Hexagonal BaCuSb from first principles

BaCuSb was derived from BaCuP (P-6m2) by replacing P by Sb.

r2SCAN: meta-GGA DFT (VASP), gave the structure
HSE06: hybrid DFT (VASP), at the r2SCAN geometry
PBEsol: plane-wave DFT (VASP), relaxed for itself

Computing times, on virtual CPUs of a shared Intel Xeon server
Method | k-points | One run
r2SCAN (VASP) | 11×11×9 | 5 min on 1 CPU
PBEsol (VASP) | 11×11×9 | 67 s on 1 CPU
rSCAN (VASP) | 11×11×9 | 4.4 min on 2 CPUs
HSE06 (VASP) | 6×6×5 | 4.9 min on 12 CPUs
CAM-B3LYP (VASP) | 4×4×4 | 2.3 min on 8 CPUs
One run is the wall time to compute the 3-atom cell from scratch, at fixed geometry with those k-points, plus any analysis of its bands, orbitals and charges, which differs between methods. Semilocal runs correct the energies, forces and stresses of CAM-B3LYP (VASP) for a coarse k-mesh, and a single run's time leaves them out.

Spin-orbit coupling is left out of the properties listed below, though the crystal holds Sb. The thermal expansion is from quasi-harmonic theory to first order, for the perfect crystal. Against 74 measured crystals, r2SCAN's mean coefficient was typically 10% off, and one time in ten 30% or more. PBEsol's was no worse, at 9% and 21%. The phonons were computed in supercells, with k-meshes of their own. The learned potential's expansion is only a rough guide: typically 10% off PBEsol's, and at times a third or more.

{"space_group": "P-6m2 (No. 187)", "abc_angstrom": [4.567, 4.567, 4.852], "angles": [90, 90, 120], "sites": [["Sb", "1f", 0.6667, 0.3333, 0.5], ["Cu", "1d", 0.3333, 0.6667, 0.5], ["Ba", "1a", 0, 0, 0]]}

Property | r2SCAN | HSE06 | PBEsol
Band gap (eV) | 0.00 | 0.34 | 0.00
Formation energy (eV/atom) | −0.833 | n/a | −0.701
Volume per atom (Å³) | 29.21 | n/a | 28.02
Mean linear thermal expansion coefficient at 300 K (10⁻⁶/K) | 12.1 | n/a | 14.6

It has no band gap in r2SCAN. CAM-B3LYP typically makes a semiconductor's gap 2.5 eV too wide. The hybrid CAM-B3LYP in the program VASP disagrees on the band gap, giving 2.74 eV. VdW-DF2 in the program VASP disagrees on the volume per atom, giving 32.27 Å³.

At 0 K, r2SCAN finds no imaginary vibration at the zone centre.